Computed properties of Ni2CoPtAl4 (P4/mmm)

This crystal was built from Ru2CoPtAl4 (P4/mmm; itself made from RuAl by substitution) by replacing Ru by Ni.

The geometry is from r2SCAN (VASP, 450 eV cutoff) under symmetry constraints. Values from the machine-learned potential MACE-MPA-0 follow a separate relaxation.

Computing times, on virtual CPUs of a shared Intel Xeon server
Method | k-points | One run
r2SCAN (VASP) | 13×13×3 | not given
r2SCAN (GPAW) | 13×13×3 | 2.6 min on 8 CPUs
r2SCAN+rVV10 (VASP) | 13×13×3 | not given
MACE-MPA-0 | n/a | under 1 s on 1 CPU
One run is the wall time to compute the 8-atom cell from scratch, at fixed geometry with those k-points, plus any analysis of its bands, orbitals and charges, which differs between methods.

The properties listed below are for a state with no moment on Co or Ni. The density of states is a broadened average over interpolated bands, and can be 20% or more from the value at the Fermi level itself.

Formation energy (eV/atom): r2SCAN gives −0.724, MACE-MPA-0 gives −0.715
Volume per atom (Å³): r2SCAN gives 12.28, MACE-MPA-0 gives 12.55
Bulk modulus (GPa): MACE-MPA-0 gives 184
Density of states at E_F (states/eV per atom): r2SCAN gives 0.44

It has no band gap in r2SCAN, and the states at the Fermi level are mainly Ni d and Co d.

At 0 K, MACE-MPA-0 finds no imaginary vibration in a supercell of 32 atoms.

data_Ni2CoPtAl4
_symmetry_space_group_name_H-M 'P4/mmm'
_symmetry_Int_Tables_number 123
_cell_length_a 2.857
_cell_length_b 2.857
_cell_length_c 12.032
_cell_angle_alpha 90
_cell_angle_beta 90
_cell_angle_gamma 90
loop_
_atom_site_label
_atom_site_fract_x
_atom_site_fract_y
_atom_site_fract_z
Al1 0 0 0.3829
Al2 0 0 0.1438
Co1 0.5 0.5 0.5
Ni1 0.5 0.5 0.2639
Pt1 0.5 0.5 0